Relaxed structures: Ca2AuAs

The amount of Na in strained Ca2AuAs was varied, by putting it in place of one Ca atom in cells of 32, 16 and 8 atoms. In each cell the atoms and the lattice normal to the strained plane relaxed.

Ca2AuAs (Immm), under -3% of biaxial strain in the (110) plane (on the ordered crystal's own axes), relaxed in PBEsol (Quantum ESPRESSO):
{"group": "Immm", "cell": {"a": 4.904, "b": 5.153, "c": 6.936}, "sites": [["As", "2c", 0, 0, 0.5], ["Au", "2a", 0, 0, 0], ["Ca", "4j", 0, 0.5, 0.2492]]}

Ca2AuAs (Immm), under -3% of biaxial strain in the (110) plane (on the ordered crystal's own axes), relaxed in r2SCAN (GPAW):
{"group": "Immm", "cell": {"a": 4.904, "b": 5.27, "c": 6.936}, "sites": [["As", "2c", 0, 0, 0.5], ["Au", "2a", 0, 0, 0], ["Ca", "4j", 0, 0.5, 0.2488]]}

Na substituting for Ca in Ca2AuAs (Immm), under -3% of biaxial strain in the (110) plane (on the ordered crystal's own axes), 6.25% Na, relaxed in PBEsol (Quantum ESPRESSO):
32
Lattice="9.8085 0 0 4.9042 -6.9357 -5.1291 -4.9042 6.9357 -5.1291" pbc="T T T"
Au 2.467 -3.464 -7.694
Au 7.342 -3.464 -7.694
Ca 9.808 -1.721 -7.694
Ca 4.904 -1.649 -7.694
As 2.44 0.001 -7.694
As 7.368 0.001 -7.694
Ca 0 1.723 -7.694
Na 4.904 1.723 -7.694
As 9.808 -3.452 -5.153
Ca 2.496 1.737 -5.173
Ca 7.312 1.737 -5.173
Ca 7.4 -5.199 -5.086
Ca 12.217 -5.199 -5.086
As 4.904 -3.479 -5.149
Ca 2.445 -1.74 -5.133
Ca 7.364 -1.74 -5.133
Au 0 0.022 -5.101
Au 4.904 -0.041 -5.062
As 0 3.456 -5.11
As 4.904 3.484 -5.105
Ca -2.459 5.196 -5.125
Ca 2.459 5.196 -5.125
Au 2.478 -3.468 -2.565
Au 7.331 -3.468 -2.565
Ca 9.808 -1.795 -2.565
Ca 4.904 -1.743 -2.565
As 2.438 0.008 -2.565
As 7.371 0.008 -2.565
Ca 0 1.738 -2.565
Ca 4.904 1.739 -2.565
Au 4.904 -0.041 -0.067
Au 0 0.022 -0.028

Na substituting for Ca in Ca2AuAs (Immm), under -3% of biaxial strain in the (110) plane (on the ordered crystal's own axes), 12.5% Na, relaxed in PBEsol (Quantum ESPRESSO):
16
Lattice="-4.9042 0 5.1375 -4.9042 0 -5.1375 4.9042 -6.9357 0" pbc="T T T"
Na 0 -5.204 -2.569
Au -2.509 -3.448 -2.569
Ca -4.904 -1.614 -2.569
Ca -2.452 -5.202 0
Ca 2.452 -5.202 0
As -4.904 -3.476 -0.045
As 0 -3.476 0.045
Ca -7.356 -1.743 0
Ca -2.452 -1.743 0
Au -4.904 -0.032 0.079
As -2.417 -6.919 2.569
As 2.417 -6.919 2.569
Ca 0 -5.203 2.569
Au -2.396 -3.448 2.569
Ca -4.904 -1.822 2.569
Au -4.904 -0.032 5.059

Na substituting for Ca in Ca2AuAs (Immm), under -3% of biaxial strain in the (110) plane (on the ordered crystal's own axes), 25% Na, relaxed in PBEsol (Quantum ESPRESSO):
8
Lattice="4.9042 0 0 0 0 5.0715 0 -6.9357 0" pbc="T T T"
Ca 2.452 -5.201 0
As 0 -3.475 0
Ca 2.452 -1.739 0
Au 0 -0.029 0
As 2.452 -6.909 2.536
Na 0 -5.203 2.536
Au 2.452 -3.461 2.536
Ca 0 -1.726 2.536

Na substituting for Ca in Ca2AuAs (Immm), under -3% of biaxial strain in the (110) plane (on the ordered crystal's own axes), 25% Na, relaxed in r2SCAN (GPAW):
8
Lattice="4.9042 0 0 0 0 5.1992 0 -6.9357 0" pbc="T T T"
Ca 2.452 -5.198 0
As 0 -3.47 0
Ca 2.452 -1.741 0
Au 0 -0.015 0
As 2.452 -6.896 2.6
Na 0 -5.204 2.6
Au 2.452 -3.498 2.6
Ca 0 -1.72 2.6
